Crystal record: Co2NiCl5Br (Cm)

Co2NiCl5Br was built from Ni3Cl5Br (Cm; itself made from NiCl2 by substitution) by replacing 66.7% of the Ni by Co in an ordered pattern.

Method
Structure relaxed by rev-vdW-DF2 in the program VASP. Also run on that structure: the hybrid r2SCAN0 (VASP) and PBEsol (GPAW).

Computing times, on virtual CPUs of a shared server
Method | k-points | One run
rev-vdW-DF2 (VASP) | 7×4×7 | not given
PBEsol (GPAW) | 7×4×7 | 10 min on 8 CPUs
r2SCAN0 (VASP) | 4×2×4 | not given
One run is the wall time to compute the 9-atom cell from scratch, at fixed geometry with those k-points, plus any analysis of its bands, orbitals and charges, which differs between methods.

The formation energy's elemental references include the Br2 molecule. The spins were started parallel, and another order may lie lower.

Properties
Band gap (eV): rev-vdW-DF2 gives 0.10, r2SCAN0 gives 4.94, PBEsol gives 0.00
Formation energy (eV/atom): rev-vdW-DF2 gives −0.674
Spin moment per atom (μB): rev-vdW-DF2 gives 0.89, r2SCAN0 gives 0.89, PBEsol gives 0.89
Volume per atom (Å³): rev-vdW-DF2 gives 20.47

The rev-vdW-DF2 gap is so narrow that the bands may be crossed or inverted. Local-orbital vdW-DF2 in the program SIESTA disagrees on the volume per atom, giving 23.43 Å³.

Structure
The crystal is monoclinic (Cm). Its primitive cell in POSCAR format:
Co2NiCl5Br
1.0
0 3.5038 0
-1.8402 0 6.8348
7.6609 -1.7519 0.121
Cl Co Ni Br
5 2 1 1
Direct
0.1741 0.5694 0.3482
0.4953 0.763 0.9906
0.8379 0.8964 0.6758
0.1639 0.0904 0.3279
0.8289 0.4316 0.6578
0.0028 0.0002 0.0055
0.6662 0.3278 0.3323
0.3338 0.6653 0.6676
0.4971 0.256 0.9942

Ni has 6 Cl at 2.37 to 2.40 Å.